Relaxed structures: CdGeN2

Films of CdGeN2 with (11-20) faces were cut to different thicknesses. Each has the bulk's composition, and bare surfaces. Indices refer to the conventional cell of the ordered crystal (P3m1). The in-plane lattice was held at the bulk's, and all atoms relaxed.

The (11-20) surface of CdGeN2 (P3m1), 4.9 Å film, relaxed in PBEsol (GPAW):
12
Lattice="5.7651 0 0 0 5.674 0 0 0 16.2794" pbc="T T F"
N 3.883 4.828 6.249
Cd 2.788 2.98 6.52
N 0.635 2.839 6.629
Ge 5.538 4.46 6.727
Cd 2.91 0.018 8.14
N 3.862 1.949 8.14
Ge 5.696 1.872 8.14
N 0.588 5.664 8.14
Ge 5.538 4.46 9.552
N 0.635 2.839 9.651
Cd 2.788 2.98 9.759
N 3.883 4.828 10.031

The (11-20) surface of CdGeN2 (P3m1), 6.6 Å film, relaxed in PBEsol (GPAW):
16
Lattice="5.7651 0 0 0 5.674 0 0 0 17.919" pbc="T T F"
N 3.903 4.811 6.143
Cd 2.813 2.991 6.529
N 0.674 2.894 6.782
Ge 5.501 4.479 6.807
Cd 2.874 5.665 7.977
Ge 5.654 1.843 8.103
N 3.84 1.931 8.128
N 0.569 5.647 8.109
N 0.569 2.81 9.81
Ge 5.654 4.68 9.817
N 3.84 4.768 9.791
Cd 2.874 2.828 9.942
N 0.674 0.057 11.137
Ge 5.501 1.642 11.112
Cd 2.813 0.154 11.39
N 3.903 1.974 11.776

The (11-20) surface of CdGeN2 (P3m1), 8.2 Å film, relaxed in PBEsol (GPAW):
20
Lattice="5.7651 0 0 0 5.674 0 0 0 19.5587" pbc="T T F"
N 3.929 4.843 6.132
Cd 2.82 3.012 6.439
N 0.692 2.907 6.798
Ge 5.508 4.475 6.818
N 3.836 1.92 8.006
Cd 2.876 5.659 7.978
Ge 5.647 1.866 8.136
N 0.567 5.66 8.181
N 0.528 2.763 9.779
Cd 2.846 2.77 9.779
Ge 5.624 4.683 9.779
N 3.816 4.754 9.779
Ge 5.647 1.866 11.422
N 0.567 5.66 11.378
N 3.836 1.92 11.553
Cd 2.876 5.659 11.581
Ge 5.508 4.475 12.741
N 0.692 2.907 12.761
Cd 2.82 3.012 13.12
N 3.929 4.843 13.427

The (11-20) surface of CdGeN2 (P3m1), 9.8 Å film, relaxed in PBEsol (GPAW):
24
Lattice="5.7651 0 0 0 5.674 0 0 0 21.1984" pbc="T T F"
N 3.96 4.845 6.085
Cd 2.843 3.028 6.439
Ge 5.51 4.487 6.844
N 0.721 2.932 6.87
Cd 2.862 0.007 7.9
N 3.846 1.926 8.006
Ge 5.65 1.863 8.158
N 0.571 5.67 8.193
N 3.804 4.727 9.659
N 0.533 2.783 9.844
Cd 2.841 2.761 9.777
Ge 5.601 4.691 9.803
Ge 5.601 1.854 11.395
N 0.533 5.62 11.355
Cd 2.841 5.598 11.422
N 3.804 1.89 11.539
N 0.571 2.833 13.006
Ge 5.65 4.7 13.04
N 3.846 4.763 13.193
Cd 2.862 2.844 13.298
N 0.721 0.095 14.328
Ge 5.51 1.65 14.355
Cd 2.843 0.191 14.759
N 3.96 2.008 15.113
